Relaxed structures: MoWS4

Biaxial strain was applied to MoWS4 in the (0001) plane. Positive strain is tensile. The atoms and the rest of the lattice relaxed, so that the only stress is the imposed one.

MoWS4 (P-6m2), -0.5% biaxial strain in the (0001) plane, relaxed in PBE+D3(BJ):
{"group": "P-6m2", "cell": {"a": 3.136, "c": 12.136}, "sites": [["Mo", "1d", "1/3", "2/3", 0.5], ["S", "2g", 0, 0, 0.3706], ["S", "2h", "1/3", "2/3", 0.1303], ["W", "1a", 0, 0, 0]]}

MoWS4 (P-6m2), +1% biaxial strain in the (0001) plane, other dimensions held, relaxed in PBE+D3(BJ):
{"group": "P-6m2", "cell": {"a": 3.183, "c": 12.116}, "sites": [["Mo", "1d", "1/3", "2/3", 0.5], ["S", "2g", 0, 0, 0.3717], ["S", "2h", "1/3", "2/3", 0.1292], ["W", "1a", 0, 0, 0]]}
